Relaxed structures: InGaS3

One point defect at a time was put into InGaS3: Ga vacancy; In vacancy; S interstitial. The perfect cell has 30 atoms. Its lattice was held, and the atoms relaxed.

A neutral Ga vacancy in InGaS3 (R3c), 30-atom cell, spin-polarized, relaxed in PBE:
29
Lattice="-6.4465 0 0 3.2233 -5.5828 0 0 0 17.3285" pbc="T T T"
In -3.223 -1.861 0.479
S 1.081 -5.32 1.448
S -1.925 -3.859 1.448
S 0.843 -1.986 1.448
Ga 0 0 2.502
In 0 -3.722 3.33
S -4.07 -3.842 4.313
S -1.084 -1.604 4.313
S -4.516 -0.137 4.313
Ga -3.223 -1.861 5.434
In 0 0 6.214
S -2.147 -3.458 7.166
S -5.145 -1.995 7.166
S -2.378 -0.13 7.166
Ga 0 -3.722 8.376
In -3.223 -1.861 9.134
S -1.071 -5.256 10.026
S 1.864 -3.883 10.026
S -0.793 -2.027 10.026
In 0 -3.722 12.027
S -2.396 -3.742 12.986
S -5.266 -1.637 12.986
S -2.008 -0.204 12.986
Ga -3.223 -1.861 14.142
In 0 0 14.675
S -4.273 -3.508 15.93
S -1.272 -1.946 15.93
S -4.125 -0.129 15.93
Ga 0 -3.722 16.868

A neutral In vacancy in InGaS3 (R3c), 30-atom cell, spin-polarized, relaxed in PBE:
29
Lattice="-6.4465 0 0 3.2233 -5.5828 0 0 0 17.3285" pbc="T T T"
In -3.223 -1.861 0.441
S 1.129 -5.343 1.43
S -1.969 -3.889 1.43
S 0.839 -1.933 1.43
Ga 0 0 2.479
In 0 -3.722 3.204
S -4.105 -3.851 4.382
S -1.059 -1.629 4.382
S -4.506 -0.103 4.382
Ga -3.223 -1.861 5.322
In 0 0 6.255
S -2.154 -3.458 7.277
S -5.141 -1.988 7.277
S -2.375 -0.136 7.277
Ga 0 -3.722 8.235
In -3.223 -1.861 9.204
S -1.133 -5.341 10.145
S 1.969 -3.894 10.145
S -0.836 -1.931 10.145
Ga 0 0 11.443
In 0 -3.722 11.937
S -2.314 -3.852 13.048
S -5.402 -1.653 13.048
S -1.954 -0.078 13.048
Ga -3.223 -1.861 14.14
S -4.196 -3.534 15.807
S -1.288 -1.867 15.807
S -4.186 -0.182 15.807
Ga 0 -3.722 16.125

A neutral S interstitial in InGaS3 (R3c), 30-atom cell, relaxed in PBE:
31
Lattice="-6.4465 0 0 3.2233 -5.5828 0 0 0 17.3285" pbc="T T T"
In -3.176 -1.856 0.345
S -1.84 -3.838 1.222
S 0.9 -2.16 1.244
S 1.23 -5.393 1.362
Ga -6.264 -0.063 2.078
In 0.028 -3.961 3.253
S -4.645 -0.427 3.715
S -1.005 -1.895 4.242
S -4.046 -4.01 4.33
Ga -2.869 -2.398 5.434
In -6.223 -0.248 5.928
S -3.305 -0.191 5.989
S 1.119 -2.169 7.316
S -2.274 -3.623 7.354
S -2.144 -0.011 7.691
Ga -0.197 -3.58 8.585
In -3.44 -1.856 9.129
S -1.204 -5.317 10.187
S 1.832 -3.82 10.254
S -1.06 -2.005 10.268
Ga -0.107 0 11.216
In -0.052 -3.702 12.11
S -2.414 -3.821 13.009
S -5.391 -1.56 12.991
S -1.948 -0.104 13.003
Ga -3.241 -1.837 14.022
In -3.174 -5.541 14.863
S -4.274 -3.429 15.773
S -1.282 -1.931 15.771
S -4.012 -0.085 15.831
Ga 0.013 -3.61 16.778
